Relaxed structures: Pd

The amount of Ag in Pd was varied, by putting it in place of one Pd atom in cells of 27, 16 and 8 atoms. In each cell the atoms and the lattice relaxed.

Ag substituting for Pd in Pd (Fm-3m), 3.7% Ag, relaxed in PBEsol (GPAW):
{"group": "Fm-3m", "cell": {"a": 11.647}, "sites": [["Ag", "4a", 0, 0, 0], ["Pd", "24e", 0, 0, 0.3332], ["Pd", "32f", 0.1667, 0.1667, 0.3333], ["Pd", "48h", 0, 0.167, 0.167]]}

Ag substituting for Pd in Pd (Fm-3m), 6.25% Ag, relaxed in PBEsol (GPAW):
{"group": "Im-3m", "cell": {"a": 7.776}, "sites": [["Ag", "2a", 0, 0, 0], ["Pd", "6b", 0, 0, 0.5], ["Pd", "24h", 0, 0.2511, 0.2511]]}

Ag substituting for Pd in Pd (Fm-3m), 12.5% Ag, relaxed in PBEsol (GPAW):
{"group": "Fm-3m", "cell": {"a": 7.797}, "sites": [["Ag", "4a", 0, 0, 0], ["Pd", "4b", 0, 0, 0.5], ["Pd", "24d", 0, 0.25, 0.25]]}
